Tetragonal InGa7 from first principles

This crystal was built from In (I4/mmm) by replacing 87.5% of the In by Ga in an ordered pattern.

How was it computed?
Our DFT code relaxed the cell in r2SCAN, with our DFT code's soft PAW datasets, plane waves to 500 eV, Gaussian smearing of 0.1 eV. A copy was also relaxed with the hybrid HSE06 (our DFT code) and PBEsol (our DFT code).

Computing times, on virtual CPUs of a shared AMD EPYC server
Method | k-points | One run
r2SCAN (our DFT code) | 8×8×8 | 84 s on 1 CPU
PBEsol (our DFT code) | 8×8×8 | 45 s on 1 CPU
r2SCAN-L (VASP) | 8×8×8 | not given
r2SCAN+D3(BJ) (our DFT code) | 8×8×8 | 30 s on 1 CPU
HISS (our DFT code) | 7×7×7 | 3.1 min on 8 CPUs
HSE06 (our DFT code) | 7×7×7 | 2 min on 8 CPUs
RPA@r2SCAN (VASP) | n/a | not given
One run is the wall time to compute the 8-atom cell from scratch, at fixed geometry with those k-points, plus any analysis of its bands, orbitals and charges, which differs between methods. The RPA's time for a cell covers about twenty starts of its program, on the primitive cell and several k-meshes, which count as one run.

A machine-learned potential finds that this structure, once disturbed, distorts and gains at least 17 meV per atom. HSE06 tends to make a metal's bands too wide and its moments too large, so a GGA is often nearer to measurement. The density of states is a broadened average over interpolated bands, and can be 20% or more from the value at the Fermi level itself.

Where are the atoms?
The crystal is tetragonal (I4/mmm). Its primitive cell in extended XYZ format, in Å:
8
Lattice="0 -5.7765 0 -5.7765 0 0 -2.8883 2.8883 -4.5677" pbc="T T T"
Ga 0 0 0
Ga -1.444 1.444 -2.284
Ga -2.888 0 0
Ga -4.332 1.444 -2.284
Ga 0 -2.888 0
Ga -1.444 -1.444 -2.284
Ga -2.888 -2.888 0
In -4.332 -1.444 -2.284

What does the calculation predict?
Property | r2SCAN | HSE06 | PBEsol
Formation energy (eV/atom) | 0.145 | 0.074 | 0.037
Volume per atom (Å³) | 19.05 | 19.62 | 18.81
Bulk modulus (GPa) | n/a | n/a | 57
Density of states within 0.4 eV of E_F (states/eV per atom) | 0.38 | 0.36 | 0.40
Shear modulus (GPa) | n/a | n/a | 11
Debye temperature from elasticity (K) | n/a | n/a | 161

It has no band gap in r2SCAN, and the states at the Fermi level are mainly Ga p and Ga s. It has none in HISS or HSE06 either.

What is known of its stability?
At 0 K, PBEsol finds a vibration that is very soft or unstable. In r2SCAN it is unstable against its elements. The RPA's numerical error is about 5 meV per atom in a crystal with a clear gap and 15 in one without, or at times three times that, so it doesn't resolve smaller differences. In RPA@r2SCAN (VASP), at the r2SCAN geometry, this crystal's formation energy from the elements is 0.096 eV/atom.